CdHg2Se3 (Imm2)

CdHg2Se3 was modelled from CdHg2Te3 (Imm2; itself made from HgTe by substitution) by replacing Te by Se.

Method
PBEsol: plane-wave DFT (VASP), gave the structure
B3LYP: hybrid DFT (PySCF), at the PBEsol geometry
MACE-MPA-0: machine-learned potential, relaxed for itself
mBJ: DFT with a model potential (VASP), at the PBEsol geometry

Computing times, on virtual CPUs of a shared server
Method | k-points | One run
PBEsol (VASP) | 6×6×6 | not given
mBJ (VASP) | 6×6×6 | not given
B3LYP (PySCF) | 3×3×3 | 80 min on 1 CPU
MACE-MPA-0 | n/a | under 1 s on 1 CPU
One run is the wall time to compute the 6-atom cell from scratch, at fixed geometry with those k-points, plus any analysis of its bands, orbitals and charges, which differs between methods.

Spin-orbit coupling is left out of the properties listed below, though the crystal holds Hg.

Structure
The crystal is orthorhombic, Imm2 (No. 44), with a = 4.340 Å, b = 12.998 Å, c = 6.119 Å. Its sites are Cd 2b (0, 1/2, 0.001); Se 4d (0, 0.3341, 0.751), 2a (0, 0, 0.747); Hg 4d (0, 0.1664, 0.000). Cd has 4 Se at 2.64 Å; Hg has 4 Se at 2.66 Å.

Properties
Property | Method and value
Band gap (eV) | PBEsol gives 0.00, B3LYP gives 0.35, mBJ gives 0.64
Formation energy (eV/atom) | PBEsol gives −0.316, MACE-MPA-0 gives −0.355
Volume per atom (Å³) | PBEsol gives 28.76, MACE-MPA-0 gives 30.84
Bulk modulus (GPa) | PBEsol gives 52, MACE-MPA-0 gives 39
Harmonic-mean electron mass (m_e) | mBJ gives 0.071
Harmonic-mean hole mass (m_e) | mBJ gives 0.18
Highest TO phonon at Γ (cm⁻¹) | PBEsol gives 185, MACE-MPA-0 gives 159

It has no band gap in PBEsol. The force field Stillinger-Weber disagrees on the highest TO phonon at Γ, giving 240 cm⁻¹. Local-orbital RPBE in the program SIESTA disagrees on the formation energy, giving −0.494 eV/atom.

Stability
At 0 K, PBEsol finds no imaginary vibration at the zone centre.